Relaxed structures: TiMoS4

In TiMoS4, one Mo atom in 4 was replaced by V, Nb or In. All runs used one cell of 24 atoms, in which the atoms and the lattice relaxed.

V substituting for Mo in TiMoS4 (P-6m2), 1 in 4, relaxed in PBE+D3(BJ) (VASP):
{"group": "P-6m2", "cell": {"a": 6.452, "c": 11.714}, "sites": [["Mo", "3k", 0.0002, 0.5001, 0.5], ["S", "2g", 0, 0, 0.1297], ["S", "2h", "1/3", "2/3", 0.3695], ["S", "6n", 0.327, 0.1635, 0.3721], ["S", "6n", 0.5001, 0.0002, 0.1299], ["Ti", "1c", "1/3", "2/3", 0], ["Ti", "3j", 0.3334, 0.1667, 0], ["V", "1b", 0, 0, 0.5]]}

Nb substituting for Mo in TiMoS4 (P-6m2), 1 in 4, relaxed in PBE+D3(BJ) (VASP):
{"group": "P-6m2", "cell": {"a": 6.495, "c": 11.741}, "sites": [["Mo", "3k", 0.5008, 0.0015, 0.5], ["Nb", "1b", 0, 0, 0.5], ["S", "2g", 0, 0, 0.1291], ["S", "2h", "1/3", "2/3", 0.371], ["S", "6n", 0.0001, 0.5001, 0.129], ["S", "6n", 0.3385, 0.1693, 0.3689], ["Ti", "1c", "1/3", "2/3", 0], ["Ti", "3j", 0.3332, 0.1666, 0]]}

In substituting for Mo in TiMoS4 (P-6m2), 1 in 4, relaxed in PBE+D3(BJ) (VASP):
{"group": "P-6m2", "cell": {"a": 6.604, "c": 11.713}, "sites": [["In", "1b", 0, 0, 0.5], ["Mo", "3k", 0.5037, 0.0075, 0.5], ["S", "2g", 0, 0, 0.1285], ["S", "2h", "1/3", "2/3", 0.3727], ["S", "6n", 0.0002, 0.5001, 0.128], ["S", "6n", 0.3557, 0.1779, 0.3652], ["Ti", "1c", "1/3", "2/3", 0], ["Ti", "3j", 0.3334, 0.1667, 0]]}
